Relaxed structures: KSrBi

Films of KSrBi with (10-10) faces were cut to different thicknesses. Each has the bulk's composition, and bare surfaces. The in-plane lattice was held at the bulk's, and all atoms relaxed.

KSrBi (P63/mmc), relaxed in PBEsol (our DFT code):
{"group": "P6_3/mmc", "cell": {"a": 5.882, "c": 7.206}, "sites": [["Bi", "2d", "1/3", "2/3", 0.75], ["K", "2a", 0, 0, 0], ["Sr", "2c", "1/3", "2/3", 0.25]]}

KSrBi (P63/mmc), relaxed in WC (SIESTA):
{"group": "P6_3/mmc", "cell": {"a": 5.905, "c": 7.197}, "sites": [["Bi", "2d", "1/3", "2/3", 0.75], ["K", "2a", 0, 0, 0], ["Sr", "2c", "1/3", "2/3", 0.25]]}

The (10-10) surface of KSrBi (P63/mmc), 5.1 Å film, relaxed in r2SCAN (our DFT code):
6
Lattice="5.9281 0 0 0 7.3251 0 0 0 16.3955" pbc="T T F"
Sr 0 1.831 6.376
Bi 0 5.494 6.739
K 2.964 0 8.198
K 2.964 3.663 8.198
Bi 0 1.831 9.657
Sr 0 5.494 10.019

The (10-10) surface of KSrBi (P63/mmc), 5.1 Å film, relaxed in PBEsol (our DFT code):
6
Lattice="5.8817 0 0 0 7.2056 0 0 0 16.3955" pbc="T T F"
Sr 0 1.801 6.367
Bi 0 5.404 6.772
K 2.941 0 8.198
K 2.941 3.603 8.198
Bi 0 1.801 9.624
Sr 0 5.404 10.028

The (10-10) surface of KSrBi (P63/mmc), 5.1 Å film, relaxed in WC (SIESTA):
6
Lattice="5.9056 0 0 0 7.1966 0 0 0 16.3955" pbc="T T F"
Sr 0 1.799 6.432
Bi 0 5.397 6.719
K 2.953 0 8.198
K 2.953 3.598 8.198
Bi 0 1.799 9.677
Sr 0 5.397 9.964

The (10-10) surface of KSrBi (P63/mmc), 10.2 Å film, relaxed in r2SCAN (our DFT code):
12
Lattice="5.9281 0 0 0 7.3251 0 0 0 21.4888" pbc="T T F"
Sr 0 1.831 6.449
Bi 0 5.494 6.626
K 2.964 3.841 8.091
K 2.964 7.147 8.091
Bi 0 1.831 9.772
Sr 0 5.494 10.008
Sr 2.964 1.831 11.481
Bi 2.964 5.494 11.716
K 0 0.178 13.398
K 0 3.484 13.398
Bi 2.964 1.831 14.863
Sr 2.964 5.494 15.039

The (10-10) surface of KSrBi (P63/mmc), 10.2 Å film, relaxed in PBEsol (our DFT code):
12
Lattice="5.8817 0 0 0 7.2056 0 0 0 21.4888" pbc="T T F"
Sr 0 1.801 6.476
Bi 0 5.404 6.668
K 2.941 3.759 8.108
K 2.941 7.05 8.108
Bi 0 1.801 9.779
Sr 0 5.404 10.015
Sr 2.941 1.801 11.473
Bi 2.941 5.404 11.71
K 0 0.156 13.38
K 0 3.447 13.38
Bi 2.941 1.801 14.821
Sr 2.941 5.404 15.012

The (10-10) surface of KSrBi (P63/mmc), 10.2 Å film, relaxed in WC (SIESTA):
12
Lattice="5.9056 0 0 0 7.1966 0 0 0 21.4888" pbc="T T F"
Sr 0 1.799 6.515
Bi 0 5.397 6.653
K 2.953 3.755 8.099
K 2.953 7.04 8.099
Bi 0 1.799 9.804
Sr 0 5.397 9.995
Sr 2.953 1.799 11.494
Bi 2.953 5.397 11.685
K 0 0.157 13.39
K 0 3.441 13.39
Bi 2.953 1.799 14.836
Sr 2.953 5.397 14.974

The (10-10) surface of KSrBi (P63/mmc), 15.3 Å film, relaxed in r2SCAN (our DFT code):
18
Lattice="5.9281 0 0 0 7.3251 0 0 0 26.5821" pbc="T T F"
Sr 0 1.831 6.445
Bi 0 5.494 6.563
K 2.964 3.841 8.072
K 2.964 7.146 8.072
Bi 0 1.831 9.786
Sr 0 5.494 9.923
Sr 2.964 1.831 11.503
Bi 2.964 5.494 11.643
K 0 0 13.291
K 0 3.663 13.291
Bi 2.964 1.831 14.939
Sr 2.964 5.494 15.079
Sr 0 1.831 16.659
Bi 0 5.494 16.796
K 2.964 0.179 18.51
K 2.964 3.484 18.51
Bi 0 1.831 20.019
Sr 0 5.494 20.137

The (10-10) surface of KSrBi (P63/mmc), 15.3 Å film, relaxed in PBEsol (our DFT code):
18
Lattice="5.8817 0 0 0 7.2056 0 0 0 26.5821" pbc="T T F"
Sr 0 1.801 6.494
Bi 0 5.404 6.626
K 2.941 3.759 8.105
K 2.941 7.049 8.105
Bi 0 1.801 9.815
Sr 0 5.404 9.952
Sr 2.941 1.801 11.519
Bi 2.941 5.404 11.657
K 0 0 13.291
K 0 3.603 13.291
Bi 2.941 1.801 14.925
Sr 2.941 5.404 15.063
Sr 0 1.801 16.63
Bi 0 5.404 16.767
K 2.941 0.156 18.477
K 2.941 3.447 18.477
Bi 0 1.801 19.956
Sr 0 5.404 20.088

The (10-10) surface of KSrBi (P63/mmc), 15.3 Å film, relaxed in WC (SIESTA):
18
Lattice="5.9056 0 0 0 7.1966 0 0 0 26.5821" pbc="T T F"
Sr 0 1.799 6.521
Bi 0 5.397 6.606
K 2.953 3.758 8.085
K 2.953 7.037 8.085
Bi 0 1.799 9.827
Sr 0 5.397 9.932
Sr 2.953 1.799 11.523
Bi 2.953 5.397 11.645
K 0 0 13.291
K 0 3.598 13.291
Bi 2.953 1.799 14.937
Sr 2.953 5.397 15.059
Sr 0 1.799 16.65
Bi 0 5.397 16.755
K 2.953 0.16 18.497
K 2.953 3.439 18.497
Bi 0 1.799 19.976
Sr 0 5.397 20.061

The (10-10) surface of KSrBi (P63/mmc), 20.4 Å film, relaxed in r2SCAN (our DFT code):
24
Lattice="5.9281 0 0 0 7.3251 0 0 0 31.6753" pbc="T T F"
Sr 0 1.831 6.425
Bi 0 5.494 6.536
K 2.964 3.842 8.045
K 2.964 7.146 8.045
Bi 0 1.831 9.771
Sr 0 5.494 9.894
Sr 2.964 1.831 11.486
Bi 2.964 5.494 11.599
K 0 0.002 13.272
K 0 3.66 13.272
Bi 2.964 1.831 14.952
Sr 2.964 5.494 14.996
Sr 0 1.831 16.68
Bi 0 5.494 16.724
K 2.964 3.665 18.403
K 2.964 7.323 18.403
Bi 0 1.831 20.076
Sr 0 5.494 20.189
Sr 2.964 1.831 21.781
Bi 2.964 5.494 21.904
K 0 0.179 23.63
K 0 3.483 23.63
Bi 2.964 1.831 25.14
Sr 2.964 5.494 25.25

The (10-10) surface of KSrBi (P63/mmc), 20.4 Å film, relaxed in PBEsol (our DFT code):
24
Lattice="5.8817 0 0 0 7.2056 0 0 0 31.6753" pbc="T T F"
Sr 0 1.801 6.498
Bi 0 5.404 6.618
K 2.941 3.759 8.096
K 2.941 7.05 8.096
Bi 0 1.801 9.823
Sr 0 5.404 9.944
Sr 2.941 1.801 11.524
Bi 2.941 5.404 11.634
K 0 0.003 13.292
K 0 3.6 13.292
Bi 2.941 1.801 14.959
Sr 2.941 5.404 15.003
Sr 0 1.801 16.672
Bi 0 5.404 16.716
K 2.941 3.605 18.384
K 2.941 7.203 18.384
Bi 0 1.801 20.041
Sr 0 5.404 20.152
Sr 2.941 1.801 21.731
Bi 2.941 5.404 21.852
K 0 0.156 23.58
K 0 3.447 23.58
Bi 2.941 1.801 25.057
Sr 2.941 5.404 25.178

The (10-10) surface of KSrBi (P63/mmc), 20.4 Å film, relaxed in WC (SIESTA):
24
Lattice="5.9056 0 0 0 7.1966 0 0 0 31.6753" pbc="T T F"
Sr 0 1.799 6.514
Bi 0 5.397 6.589
K 2.953 3.757 8.062
K 2.953 7.038 8.062
Bi 0 1.799 9.824
Sr 0 5.397 9.914
Sr 2.953 1.799 11.516
Bi 2.953 5.397 11.616
K 0 0 13.281
K 0 3.598 13.281
Bi 2.953 1.799 14.96
Sr 2.953 5.397 14.997
Sr 0 1.799 16.678
Bi 0 5.397 16.715
K 2.953 0 18.395
K 2.953 3.598 18.395
Bi 0 1.799 20.059
Sr 0 5.397 20.159
Sr 2.953 1.799 21.761
Bi 2.953 5.397 21.851
K 0 0.159 23.614
K 0 3.44 23.614
Bi 2.953 1.799 25.086
Sr 2.953 5.397 25.162
